Relaxed structures: Sr3Ti2O7

In Sr3Ti2O7, every Ti atom was replaced by V, Zr or Hf. Each began in the structure of Sr3Ti2O7, and the atoms and the lattice relaxed within its symmetry.

Sr3V2O7 (I4/mmm), spin-polarized, relaxed in PBE (VASP):
{"group": "I4/mmm", "cell": {"a": 3.866, "c": 20.323}, "sites": [["O", "2a", 0, 0, 0], ["O", "4e", 0, 0, 0.1923], ["O", "8g", 0, 0.5, 0.0951], ["Sr", "2b", 0, 0, 0.5], ["Sr", "4e", 0, 0, 0.316], ["V", "4e", 0, 0, 0.0955]]}

Sr3Zr2O7 (I4/mmm), unstable to distortion according to a learned potential, relaxed in PBE (VASP):
{"group": "I4/mmm", "cell": {"a": 4.168, "c": 21.096}, "sites": [["O", "2a", 0, 0, 0], ["O", "4e", 0, 0, 0.1992], ["O", "8g", 0, 0.5, 0.0984], ["Sr", "2b", 0, 0, 0.5], ["Sr", "4e", 0, 0, 0.3136], ["Zr", "4e", 0, 0, 0.1001]]}

Sr3Hf2O7 (I4/mmm), unstable to distortion according to a learned potential, relaxed in PBE (VASP):
{"group": "I4/mmm", "cell": {"a": 4.13, "c": 21.03}, "sites": [["Hf", "4e", 0, 0, 0.0995], ["O", "2a", 0, 0, 0], ["O", "4e", 0, 0, 0.1983], ["O", "8g", 0, 0.5, 0.0979], ["Sr", "2b", 0, 0, 0.5], ["Sr", "4e", 0, 0, 0.3134]]}

Sr3Zr2O7 (I4/mmm), held on the lattice of Sr3Ti2O7, relaxed in PBE (VASP):
{"group": "I4/mmm", "cell": {"a": 3.938, "c": 20.504}, "sites": [["O", "2a", 0, 0, 0], ["O", "4e", 0, 0, 0.2014], ["O", "8g", 0, 0.5, 0.0968], ["Sr", "2b", 0, 0, 0.5], ["Sr", "4e", 0, 0, 0.3134], ["Zr", "4e", 0, 0, 0.1006]]}
